Relaxed structures: Ti3RuRh2

In Ti3RuRh2, every Ru atom was replaced by Co or Ni. Each began in the structure of Ti3RuRh2, and the atoms and the lattice relaxed within its symmetry.

Ti3RuRh2 (P4/mmm), relaxed in HSE06:
{"group": "P4/mmm", "cell": {"a": 3.105, "c": 9.008}, "sites": [["Rh", "2h", 0.5, 0.5, 0.1636], ["Ru", "1d", 0.5, 0.5, 0.5], ["Ti", "1a", 0, 0, 0], ["Ti", "2g", 0, 0, 0.3353]]}

Ti3CoRh2 (P4/mmm), spin-polarized, relaxed in PBEsol:
{"group": "P4/mmm", "cell": {"a": 2.93, "c": 9.691}, "sites": [["Co", "1d", 0.5, 0.5, 0.5], ["Rh", "2h", 0.5, 0.5, 0.1768], ["Ti", "1a", 0, 0, 0], ["Ti", "2g", 0, 0, 0.3458]]}
